Orthorhombic NiAl2O2S2 from first principles

NiAl2O2S2 was built from CuAl2O2S2 (Imma; itself made from MnAl2O4 by substitution) by replacing Cu by Ni.

We optimised the atoms and lattice with plane-wave PBEsol in Quantum ESPRESSO, keeping the symmetry. We then ran rVV10+U (VASP; U = 6.2 eV on Ni d, U = 7 eV on Cu d, U = 5 eV on Zn d) on the result. For comparison we relaxed it with the machine-learned potential PET-OMat-S.

Computing times, on virtual CPUs of a shared server
Method | k-points | One run
PBEsol (Quantum ESPRESSO) | 7×7×7 | 2.8 min on 16 CPUs
rVV10+U (VASP) | 7×7×7 | not given
SCAN (VASP) | 7×7×7 | not given
PET-OMat-S | n/a | under 1 s on 1 CPU
One run is the wall time to compute the 14-atom cell from scratch, at fixed geometry with those k-points, plus any analysis of its bands, orbitals and charges, which differs between methods.

The formation energy's elemental references include the S8 molecule. Bulk NiAl2O2S2 was computed with parallel spins. At its relaxed geometry under PBEsol, one antiparallel start ends within 15 meV per magnetic atom, so the true order is left open.

{"space_group": "Imma (No. 74)", "abc_angstrom": [6.061, 6.993, 8.295], "angles": [90, 90, 90], "sites": [["O", "8h", 0, 0.075, 0.7185], ["Al", "4d", 0.25, 0.25, 0.75], ["Al", "4b", 0, 0, 0.5], ["S", "8i", 0.2401, 0.25, 0.0469], ["Ni", "4e", 0, 0.25, 0.2443]]}

Property | Method and value
Band gap (eV) | PBEsol gives 0.00, rVV10+U gives 0.56
Formation energy (eV/atom) | PBEsol gives −1.508
Spin moment per atom (μB) | PBEsol gives 0.19, rVV10+U gives 0.29
Volume per atom (Å³) | PBEsol gives 12.56, PET-OMat-S gives 12.92
Bulk modulus (GPa) | PET-OMat-S gives 119

It has no band gap in PBEsol, and the states at the Fermi level are mainly Ni d.

At 0 K, PET-OMat-S finds no imaginary vibration at the zone centre.